Relaxed structures: BaCaSn2O6

In BaCaSn2O6, every Sn atom was replaced by Zr or Pb. Each began in the structure of BaCaSn2O6, and the atoms and the lattice relaxed within its symmetry.

BaCaZr2O6 (P4/mmm), unstable to distortion according to a learned potential, relaxed in LDA (GPAW):
{"group": "P4/mmm", "cell": {"a": 4.095, "c": 8.184}, "sites": [["Ba", "1a", 0, 0, 0], ["Ca", "1b", 0, 0, 0.5], ["O", "1c", 0.5, 0.5, 0], ["O", "1d", 0.5, 0.5, 0.5], ["O", "4i", 0, 0.5, 0.2612], ["Zr", "2h", 0.5, 0.5, 0.2556]]}

BaCaPb2O6 (P4/mmm), unstable to distortion according to a learned potential, relaxed in LDA (GPAW):
{"group": "P4/mmm", "cell": {"a": 4.186, "c": 8.361}, "sites": [["Ba", "1a", 0, 0, 0], ["Ca", "1b", 0, 0, 0.5], ["O", "1c", 0.5, 0.5, 0], ["O", "1d", 0.5, 0.5, 0.5], ["O", "4i", 0, 0.5, 0.2628], ["Pb", "2h", 0.5, 0.5, 0.2539]]}

BaCaPb2O6 (P4/mmm), held on the lattice of BaCaSn2O6, relaxed in LDA (GPAW):
{"group": "P4/mmm", "cell": {"a": 4.026, "c": 8.039}, "sites": [["Ba", "1a", 0, 0, 0], ["Ca", "1b", 0, 0, 0.5], ["O", "1c", 0.5, 0.5, 0], ["O", "1d", 0.5, 0.5, 0.5], ["O", "4i", 0, 0.5, 0.265], ["Pb", "2h", 0.5, 0.5, 0.2532]]}
